Relaxed structures: KVF3

In KVF3, one K atom in 8 was replaced by Rb, Sr or Ba. All runs used one cell of 40 atoms, in which the atoms and the lattice relaxed.

KVF3 (Pm-3m), spin-polarized, not the ground state, relaxed in r2SCAN+D3(BJ)-ATM:
{"group": "Pm-3m", "cell": {"a": 4.115}, "sites": [["F", "3c", 0, 0.5, 0.5], ["K", "1a", 0, 0, 0], ["V", "1b", 0.5, 0.5, 0.5]]}

Rb substituting for K in KVF3 (Pm-3m), 1 in 8, spin-polarized, not the ground state, relaxed in r2SCAN:
{"group": "Pm-3m", "cell": {"a": 8.267}, "sites": [["F", "12i", 0, 0.2531, 0.2531], ["F", "12j", 0.2504, 0.2504, 0.5], ["K", "1b", 0.5, 0.5, 0.5], ["K", "3c", 0, 0.5, 0.5], ["K", "3d", 0, 0, 0.5], ["Rb", "1a", 0, 0, 0], ["V", "8g", 0.2505, 0.2505, 0.2505]]}

Rb substituting for K in KVF3 (Pm-3m), 1 in 8, spin-polarized, not the ground state, relaxed in PBEsol:
{"group": "Pm-3m", "cell": {"a": 8.223}, "sites": [["F", "12i", 0, 0.2534, 0.2534], ["F", "12j", 0.2503, 0.2503, 0.5], ["K", "1b", 0.5, 0.5, 0.5], ["K", "3c", 0, 0.5, 0.5], ["K", "3d", 0, 0, 0.5], ["Rb", "1a", 0, 0, 0], ["V", "8g", 0.2504, 0.2504, 0.2504]]}

Rb substituting for K in KVF3 (Pm-3m), 1 in 8, spin-polarized, not the ground state, relaxed in r2SCAN+D3(BJ)-ATM:
{"group": "Pm-3m", "cell": {"a": 8.241}, "sites": [["F", "12i", 0, 0.2532, 0.2532], ["F", "12j", 0.2504, 0.2504, 0.5], ["K", "1b", 0.5, 0.5, 0.5], ["K", "3c", 0, 0.5, 0.5], ["K", "3d", 0, 0, 0.5], ["Rb", "1a", 0, 0, 0], ["V", "8g", 0.2505, 0.2505, 0.2505]]}

Sr substituting for K in KVF3 (Pm-3m), 1 in 8, spin-polarized, not the ground state, relaxed in r2SCAN:
{"group": "Pm-3m", "cell": {"a": 8.297}, "sites": [["F", "12i", 0, 0.2351, 0.2351], ["F", "12j", 0.2476, 0.2476, 0.5], ["K", "1b", 0.5, 0.5, 0.5], ["K", "3c", 0, 0.5, 0.5], ["K", "3d", 0, 0, 0.5], ["Sr", "1a", 0, 0, 0], ["V", "8g", 0.2496, 0.2496, 0.2496]]}

Sr substituting for K in KVF3 (Pm-3m), 1 in 8, spin-polarized, not the ground state, relaxed in PBEsol:
{"group": "Pm-3m", "cell": {"a": 8.249}, "sites": [["F", "12i", 0, 0.2337, 0.2337], ["F", "12j", 0.2484, 0.2484, 0.5], ["K", "1b", 0.5, 0.5, 0.5], ["K", "3c", 0, 0.5, 0.5], ["K", "3d", 0, 0, 0.5], ["Sr", "1a", 0, 0, 0], ["V", "8g", 0.2495, 0.2495, 0.2495]]}

Sr substituting for K in KVF3 (Pm-3m), 1 in 8, spin-polarized, not the ground state, relaxed in r2SCAN+D3(BJ)-ATM:
{"group": "Pm-3m", "cell": {"a": 8.271}, "sites": [["F", "12i", 0, 0.2351, 0.2351], ["F", "12j", 0.2477, 0.2477, 0.5], ["K", "1b", 0.5, 0.5, 0.5], ["K", "3c", 0, 0.5, 0.5], ["K", "3d", 0, 0, 0.5], ["Sr", "1a", 0, 0, 0], ["V", "8g", 0.2496, 0.2496, 0.2496]]}

Ba substituting for K in KVF3 (Pm-3m), 1 in 8, spin-polarized, not the ground state, relaxed in r2SCAN:
{"group": "Pm-3m", "cell": {"a": 8.324}, "sites": [["Ba", "1a", 0, 0, 0], ["F", "12i", 0, 0.2417, 0.2417], ["F", "12j", 0.2484, 0.2484, 0.5], ["K", "1b", 0.5, 0.5, 0.5], ["K", "3c", 0, 0.5, 0.5], ["K", "3d", 0, 0, 0.5], ["V", "8g", 0.2509, 0.2509, 0.2509]]}

Ba substituting for K in KVF3 (Pm-3m), 1 in 8, spin-polarized, not the ground state, relaxed in PBEsol:
{"group": "Pm-3m", "cell": {"a": 8.276}, "sites": [["Ba", "1a", 0, 0, 0], ["F", "12i", 0, 0.2408, 0.2408], ["F", "12j", 0.2486, 0.2486, 0.5], ["K", "1b", 0.5, 0.5, 0.5], ["K", "3c", 0, 0.5, 0.5], ["K", "3d", 0, 0, 0.5], ["V", "8g", 0.2507, 0.2507, 0.2507]]}

Ba substituting for K in KVF3 (Pm-3m), 1 in 8, spin-polarized, not the ground state, relaxed in r2SCAN+D3(BJ)-ATM:
{"group": "Pm-3m", "cell": {"a": 8.298}, "sites": [["Ba", "1a", 0, 0, 0], ["F", "12i", 0, 0.2419, 0.2419], ["F", "12j", 0.2484, 0.2484, 0.5], ["K", "1b", 0.5, 0.5, 0.5], ["K", "3c", 0, 0.5, 0.5], ["K", "3d", 0, 0, 0.5], ["V", "8g", 0.2509, 0.2509, 0.2509]]}
